Relaxed structures: LaY2Cu

In LaY2Cu, every La atom was replaced by Ca or Lu. Each began in the structure of LaY2Cu, and the atoms and the lattice relaxed within its symmetry.

LaY2Cu (P4/mmm), relaxed in LDA (GPAW) (doubtful: it relaxed to a cell whose proportions differ from the given one's by over 8%):
{"group": "P4/mmm", "cell": {"a": 3.457, "c": 8.413}, "sites": [["Cu", "1b", 0, 0, 0.5], ["La", "1a", 0, 0, 0], ["Y", "2h", 0.5, 0.5, 0.3082]]}

LaY2Cu (P4/mmm), relaxed in TM (VASP):
{"group": "P4/mmm", "cell": {"a": 3.488, "c": 8.963}, "sites": [["Cu", "1b", 0, 0, 0.5], ["La", "1a", 0, 0, 0], ["Y", "2h", 0.5, 0.5, 0.3134]]}

LaY2Cu (P4/mmm), relaxed in SCAN (GPAW):
{"group": "P4/mmm", "cell": {"a": 3.494, "c": 9.156}, "sites": [["Cu", "1b", 0, 0, 0.5], ["La", "1a", 0, 0, 0], ["Y", "2h", 0.5, 0.5, 0.3184]]}

LaY2Cu (P4/mmm), relaxed in vdW-DF2 (SIESTA):
{"group": "P4/mmm", "cell": {"a": 3.613, "c": 9.024}, "sites": [["Cu", "1b", 0, 0, 0.5], ["La", "1a", 0, 0, 0], ["Y", "2h", 0.5, 0.5, 0.3103]]}

CaY2Cu (P4/mmm), relaxed in LDA (GPAW):
{"group": "P4/mmm", "cell": {"a": 3.445, "c": 8.947}, "sites": [["Ca", "1a", 0, 0, 0], ["Cu", "1b", 0, 0, 0.5], ["Y", "2h", 0.5, 0.5, 0.322]]}

CaY2Cu (P4/mmm), relaxed in TM (VASP):
{"group": "P4/mmm", "cell": {"a": 3.511, "c": 9.178}, "sites": [["Ca", "1a", 0, 0, 0], ["Cu", "1b", 0, 0, 0.5], ["Y", "2h", 0.5, 0.5, 0.3218]]}

CaY2Cu (P4/mmm), relaxed in SCAN (GPAW):
{"group": "P4/mmm", "cell": {"a": 3.529, "c": 9.29}, "sites": [["Ca", "1a", 0, 0, 0], ["Cu", "1b", 0, 0, 0.5], ["Y", "2h", 0.5, 0.5, 0.3252]]}

CaY2Cu (P4/mmm), relaxed in vdW-DF2 (SIESTA):
{"group": "P4/mmm", "cell": {"a": 3.579, "c": 9.193}, "sites": [["Ca", "1a", 0, 0, 0], ["Cu", "1b", 0, 0, 0.5], ["Y", "2h", 0.5, 0.5, 0.3153]]}

LuY2Cu (P4/mmm), relaxed in PBEsol (our DFT code):
{"group": "P4/mmm", "cell": {"a": 3.424, "c": 8.452}, "sites": [["Cu", "1b", 0, 0, 0.5], ["Lu", "1a", 0, 0, 0], ["Y", "2h", 0.5, 0.5, 0.2971]]}

LuY2Cu (P4/mmm), relaxed in LDA (GPAW):
{"group": "P4/mmm", "cell": {"a": 3.38, "c": 8.267}, "sites": [["Cu", "1b", 0, 0, 0.5], ["Lu", "1a", 0, 0, 0], ["Y", "2h", 0.5, 0.5, 0.2957]]}

LuY2Cu (P4/mmm), relaxed in TM (VASP):
{"group": "P4/mmm", "cell": {"a": 3.45, "c": 8.511}, "sites": [["Cu", "1b", 0, 0, 0.5], ["Lu", "1a", 0, 0, 0], ["Y", "2h", 0.5, 0.5, 0.2978]]}

LuY2Cu (P4/mmm), relaxed in SCAN (GPAW):
{"group": "P4/mmm", "cell": {"a": 3.447, "c": 8.667}, "sites": [["Cu", "1b", 0, 0, 0.5], ["Lu", "1a", 0, 0, 0], ["Y", "2h", 0.5, 0.5, 0.3017]]}

LuY2Cu (P4/mmm), relaxed in vdW-DF2 (SIESTA):
{"group": "P4/mmm", "cell": {"a": 3.529, "c": 8.682}, "sites": [["Cu", "1b", 0, 0, 0.5], ["Lu", "1a", 0, 0, 0], ["Y", "2h", 0.5, 0.5, 0.2938]]}

LuY2Cu (P4/mmm), held on the lattice of LaY2Cu, relaxed in r2SCAN (our DFT code):
{"group": "P4/mmm", "cell": {"a": 3.497, "c": 9.208}, "sites": [["Cu", "1b", 0, 0, 0.5], ["Lu", "1a", 0, 0, 0], ["Y", "2h", 0.5, 0.5, 0.3088]]}

LuY2Cu (P4/mmm), held on the lattice of LaY2Cu, relaxed in PBEsol (our DFT code):
{"group": "P4/mmm", "cell": {"a": 3.489, "c": 8.662}, "sites": [["Cu", "1b", 0, 0, 0.5], ["Lu", "1a", 0, 0, 0], ["Y", "2h", 0.5, 0.5, 0.3]]}

LuY2Cu (P4/mmm), held on the lattice of LaY2Cu, relaxed in LDA (GPAW) (doubtful: it relaxed to a cell whose proportions differ from the given one's by over 8%):
{"group": "P4/mmm", "cell": {"a": 3.457, "c": 8.412}, "sites": [["Cu", "1b", 0, 0, 0.5], ["Lu", "1a", 0, 0, 0], ["Y", "2h", 0.5, 0.5, 0.2984]]}

LuY2Cu (P4/mmm), held on the lattice of LaY2Cu, relaxed in TM (VASP):
{"group": "P4/mmm", "cell": {"a": 3.489, "c": 8.961}, "sites": [["Cu", "1b", 0, 0, 0.5], ["Lu", "1a", 0, 0, 0], ["Y", "2h", 0.5, 0.5, 0.303]]}

LuY2Cu (P4/mmm), held on the lattice of LaY2Cu, relaxed in SCAN (GPAW):
{"group": "P4/mmm", "cell": {"a": 3.494, "c": 9.157}, "sites": [["Cu", "1b", 0, 0, 0.5], ["Lu", "1a", 0, 0, 0], ["Y", "2h", 0.5, 0.5, 0.3091]]}

LuY2Cu (P4/mmm), held on the lattice of LaY2Cu, relaxed in vdW-DF2 (SIESTA):
{"group": "P4/mmm", "cell": {"a": 3.613, "c": 9.024}, "sites": [["Cu", "1b", 0, 0, 0.5], ["Lu", "1a", 0, 0, 0], ["Y", "2h", 0.5, 0.5, 0.2963]]}
